Relaxed structures: W2IrCo

In W2IrCo, every Co atom was replaced by Cu or Ru. Each began in the structure of W2IrCo, and the atoms and the lattice relaxed within its symmetry.

W2IrCo (I4/mmm), relaxed in LDA (VASP):
{"group": "I4/mmm", "cell": {"a": 3.783, "c": 7.619}, "sites": [["Co", "2a", 0, 0, 0], ["Ir", "2b", 0, 0, 0.5], ["W", "4d", 0, 0.5, 0.25]]}

W2IrCo (I4/mmm), relaxed in MS-B86bl (VASP):
{"group": "I4/mmm", "cell": {"a": 3.801, "c": 7.668}, "sites": [["Co", "2a", 0, 0, 0], ["Ir", "2b", 0, 0, 0.5], ["W", "4d", 0, 0.5, 0.25]]}

W2IrCo (I4/mmm), relaxed in HSE12s (our DFT code):
{"group": "I4/mmm", "cell": {"a": 3.792, "c": 7.655}, "sites": [["Co", "2a", 0, 0, 0], ["Ir", "2b", 0, 0, 0.5], ["W", "4d", 0, 0.5, 0.25]]}

W2IrCo (I4/mmm), relaxed in HSE06 (our DFT code):
{"group": "I4/mmm", "cell": {"a": 3.8, "c": 7.651}, "sites": [["Co", "2a", 0, 0, 0], ["Ir", "2b", 0, 0, 0.5], ["W", "4d", 0, 0.5, 0.25]]}

W2IrCo (I4/mmm), relaxed in vdW-DF-cx (SIESTA):
{"group": "I4/mmm", "cell": {"a": 3.811, "c": 7.67}, "sites": [["Co", "2a", 0, 0, 0], ["Ir", "2b", 0, 0, 0.5], ["W", "4d", 0, 0.5, 0.25]]}

W2IrCu (I4/mmm), relaxed in LDA (VASP):
{"group": "I4/mmm", "cell": {"a": 3.724, "c": 8.096}, "sites": [["Cu", "2a", 0, 0, 0], ["Ir", "2b", 0, 0, 0.5], ["W", "4d", 0, 0.5, 0.25]]}

W2IrCu (I4/mmm), relaxed in MS-B86bl (VASP):
{"group": "I4/mmm", "cell": {"a": 3.746, "c": 8.125}, "sites": [["Cu", "2a", 0, 0, 0], ["Ir", "2b", 0, 0, 0.5], ["W", "4d", 0, 0.5, 0.25]]}

W2IrCu (I4/mmm), relaxed in HSE06 (our DFT code):
{"group": "I4/mmm", "cell": {"a": 3.731, "c": 8.217}, "sites": [["Cu", "2a", 0, 0, 0], ["Ir", "2b", 0, 0, 0.5], ["W", "4d", 0, 0.5, 0.25]]}

W2IrRu (I4/mmm), relaxed in LDA (VASP):
{"group": "I4/mmm", "cell": {"a": 3.886, "c": 7.672}, "sites": [["Ir", "2b", 0, 0, 0.5], ["Ru", "2a", 0, 0, 0], ["W", "4d", 0, 0.5, 0.25]]}

W2IrRu (I4/mmm), relaxed in MS-B86bl (VASP):
{"group": "I4/mmm", "cell": {"a": 3.907, "c": 7.704}, "sites": [["Ir", "2b", 0, 0, 0.5], ["Ru", "2a", 0, 0, 0], ["W", "4d", 0, 0.5, 0.25]]}

W2IrRu (I4/mmm), relaxed in HSE12s (our DFT code):
{"group": "I4/mmm", "cell": {"a": 3.909, "c": 7.614}, "sites": [["Ir", "2b", 0, 0, 0.5], ["Ru", "2a", 0, 0, 0], ["W", "4d", 0, 0.5, 0.25]]}

W2IrRu (I4/mmm), relaxed in vdW-DF-cx (SIESTA):
{"group": "I4/mmm", "cell": {"a": 3.913, "c": 7.721}, "sites": [["Ir", "2b", 0, 0, 0.5], ["Ru", "2a", 0, 0, 0], ["W", "4d", 0, 0.5, 0.25]]}

W2IrRu (I4/mmm), held on the lattice of W2IrCo, relaxed in r2SCAN (our DFT code):
{"group": "I4/mmm", "cell": {"a": 3.81, "c": 7.684}, "sites": [["Ir", "2b", 0, 0, 0.5], ["Ru", "2a", 0, 0, 0], ["W", "4d", 0, 0.5, 0.25]]}

W2IrRu (I4/mmm), held on the lattice of W2IrCo, relaxed in PBEsol (our DFT code):
{"group": "I4/mmm", "cell": {"a": 3.797, "c": 7.649}, "sites": [["Ir", "2b", 0, 0, 0.5], ["Ru", "2a", 0, 0, 0], ["W", "4d", 0, 0.5, 0.25]]}

W2IrRu (I4/mmm), held on the lattice of W2IrCo, relaxed in LDA (VASP):
{"group": "I4/mmm", "cell": {"a": 3.783, "c": 7.619}, "sites": [["Ir", "2b", 0, 0, 0.5], ["Ru", "2a", 0, 0, 0], ["W", "4d", 0, 0.5, 0.25]]}

W2IrRu (I4/mmm), held on the lattice of W2IrCo, relaxed in MS-B86bl (VASP):
{"group": "I4/mmm", "cell": {"a": 3.801, "c": 7.669}, "sites": [["Ir", "2b", 0, 0, 0.5], ["Ru", "2a", 0, 0, 0], ["W", "4d", 0, 0.5, 0.25]]}

W2IrRu (I4/mmm), held on the lattice of W2IrCo, relaxed in HSE06 (our DFT code):
{"group": "I4/mmm", "cell": {"a": 3.799, "c": 7.653}, "sites": [["Ir", "2b", 0, 0, 0.5], ["Ru", "2a", 0, 0, 0], ["W", "4d", 0, 0.5, 0.25]]}
